Relaxed structures: Ni2CuSn4

Biaxial strain was applied to Ni2CuSn4 in the (0001) plane. Positive strain is tensile. The atoms and the rest of the lattice relaxed, so that the only stress is the imposed one.

Ni2CuSn4 (R-3m), -1% biaxial strain in the (0001) plane, relaxed in r2SCAN (VASP):
{"group": "R-3m", "cell": {"a": 4.138, "c": 26.137}, "sites": [["Cu", "3a", 0, 0, 0], ["Ni", "6c", 0, 0, 0.0962], ["Sn", "6c", 0, 0, 0.2014], ["Sn", "6c", 0, 0, 0.3833]]}

Ni2CuSn4 (R-3m), -1% biaxial strain in the (0001) plane, relaxed in PBEsol (VASP):
{"group": "R-3m", "cell": {"a": 4.115, "c": 26.008}, "sites": [["Cu", "3a", 0, 0, 0], ["Ni", "6c", 0, 0, 0.096], ["Sn", "6c", 0, 0, 0.2015], ["Sn", "6c", 0, 0, 0.3828]]}

Ni2CuSn4 (R-3m), +1% biaxial strain in the (0001) plane, relaxed in r2SCAN (VASP):
{"group": "R-3m", "cell": {"a": 4.221, "c": 25.724}, "sites": [["Cu", "3a", 0, 0, 0], ["Ni", "6c", 0, 0, 0.0966], ["Sn", "6c", 0, 0, 0.2019], ["Sn", "6c", 0, 0, 0.3842]]}

Ni2CuSn4 (R-3m), +1% biaxial strain in the (0001) plane, relaxed in PBEsol (VASP):
{"group": "R-3m", "cell": {"a": 4.199, "c": 25.58}, "sites": [["Cu", "3a", 0, 0, 0], ["Ni", "6c", 0, 0, 0.0964], ["Sn", "6c", 0, 0, 0.2019], ["Sn", "6c", 0, 0, 0.3834]]}

Ni2CuSn4 (R-3m), +2% biaxial strain in the (0001) plane, relaxed in r2SCAN (VASP):
{"group": "R-3m", "cell": {"a": 4.263, "c": 25.558}, "sites": [["Cu", "3a", 0, 0, 0], ["Ni", "6c", 0, 0, 0.0968], ["Sn", "6c", 0, 0, 0.2021], ["Sn", "6c", 0, 0, 0.3846]]}

Ni2CuSn4 (R-3m), +2% biaxial strain in the (0001) plane, relaxed in PBEsol (VASP):
{"group": "R-3m", "cell": {"a": 4.24, "c": 25.405}, "sites": [["Cu", "3a", 0, 0, 0], ["Ni", "6c", 0, 0, 0.0967], ["Sn", "6c", 0, 0, 0.2022], ["Sn", "6c", 0, 0, 0.3838]]}

Ni2CuSn4 (R-3m), +2% biaxial strain in the (0001) plane, other dimensions held, relaxed in r2SCAN (VASP):
{"group": "R-3m", "cell": {"a": 4.263, "c": 25.921}, "sites": [["Cu", "3a", 0, 0, 0], ["Ni", "6c", 0, 0, 0.0966], ["Sn", "6c", 0, 0, 0.2019], ["Sn", "6c", 0, 0, 0.3847]]}

Ni2CuSn4 (R-3m), +2% biaxial strain in the (0001) plane, other dimensions held, relaxed in PBEsol (VASP):
{"group": "R-3m", "cell": {"a": 4.24, "c": 25.78}, "sites": [["Cu", "3a", 0, 0, 0], ["Ni", "6c", 0, 0, 0.0965], ["Sn", "6c", 0, 0, 0.202], ["Sn", "6c", 0, 0, 0.3838]]}
